Relaxed structures: PbSnTe3

In PbSnTe3, every Te atom was replaced by S or Se. Each began in the structure of PbSnTe3, and the atoms and the lattice relaxed within its symmetry.

PbSnTe3 (R3m), relaxed in rev-vdW-DF2 (VASP):
{"group": "R3m", "cell": {"a": 4.334, "c": 30.211}, "sites": [["Pb", "3a", 0, 0, 0.4021], ["Sn", "3a", 0, 0, 0.5994], ["Te", "3a", 0, 0, 0.2101], ["Te", "3a", 0, 0, 0.7944], ["Te", "3a", 0, 0, 0.994]]}
